Relaxed structures: GeSb2Se4

Hydrostatic pressure was applied to GeSb2Se4. The atoms and the lattice relaxed at each pressure.

GeSb2Se4 (I-4m2), at 0.5 GPa, relaxed in PBEsol:
{"group": "I-4m2", "cell": {"a": 5.634, "c": 11.103}, "sites": [["Ge", "2a", 0, 0, 0], ["Sb", "2b", 0, 0, 0.5], ["Sb", "2d", 0, 0.5, 0.75], ["Se", "4e", 0, 0, 0.2463], ["Se", "4f", 0, 0.5, 0.0052]]}

GeSb2Se4 (I-4m2), at 1 GPa, relaxed in PBEsol:
{"group": "I-4m2", "cell": {"a": 5.62, "c": 11.067}, "sites": [["Ge", "2a", 0, 0, 0], ["Sb", "2b", 0, 0, 0.5], ["Sb", "2d", 0, 0.5, 0.75], ["Se", "4e", 0, 0, 0.2461], ["Se", "4f", 0, 0.5, 0.0059]]}
